Ca3O2Se (P-3m1)

Ca3O2Se was modelled from Eu3O2S (P-3m1; itself made from EuO by substitution) by replacing Eu by Sr, then replacing S by Se, then replacing Sr by Ca.

VASP relaxed the cell in r2SCAN, with PBE PAW potentials (O, Ca_sv, Se), a 520 eV cutoff, Gaussian smearing of 0.1 eV. That geometry also served for the hybrid HSEsol (VASP). A copy was also relaxed with PBEsol (GPAW) and the machine-learned potential SevenNet-0.

Computing times, on virtual CPUs of a shared AMD EPYC server
Method | k-points | One run
r2SCAN (VASP) | 10×10×4 | not given
r2SCAN (GPAW) | 10×10×4 | 5.8 min on 8 CPUs
PBEsol (GPAW) | 10×10×4 | 5.8 min on 2 CPUs
LAK (VASP) | 10×10×4 | not given
HSEsol (VASP) | 6×6×2 | not given
SevenNet-0 | n/a | under 1 s on 1 CPU
One run is the wall time to compute the 6-atom cell from scratch, at fixed geometry with those k-points, plus any analysis of its bands, orbitals and charges, which differs between methods.

Property | r2SCAN | HSEsol | PBEsol | SevenNet-0
Band gap (eV) | 1.74 | 2.26 | 1.16 | n/a
Formation energy (eV/atom) | −2.745 | n/a | −2.523 | −2.477
Volume per atom (Å³) | 17.45 | n/a | 17.02 | 17.85
Bulk modulus (GPa) | n/a | n/a | 84 | 67
Harmonic-mean electron mass (m_e) | 0.497 | n/a | 0.470 | n/a
Harmonic-mean hole mass (m_e) | 0.57 | n/a | 0.52 | n/a
Shear modulus (GPa) | n/a | n/a | 53 | 38
Debye temperature from elasticity (K) | n/a | n/a | 483 | 411
Highest TO phonon at Γ (cm⁻¹) | n/a | n/a | 440 | 377

In r2SCAN the gap is indirect; the valence edge is mainly Se p; the conduction edge is mainly Ca d.

At 0 K, PBEsol finds no imaginary vibration at the zone centre.

data_Ca3O2Se
_symmetry_space_group_name_H-M 'P-3m1'
_symmetry_Int_Tables_number 164
_cell_length_a 3.647
_cell_length_b 3.647
_cell_length_c 9.091
_cell_angle_alpha 90
_cell_angle_beta 90
_cell_angle_gamma 120
loop_
_atom_site_label
_atom_site_fract_x
_atom_site_fract_y
_atom_site_fract_z
O1 0.6667 0.3333 0.1464
Se1 0 0 0.5
Ca1 0 0 0
Ca2 0.3333 0.6667 0.2931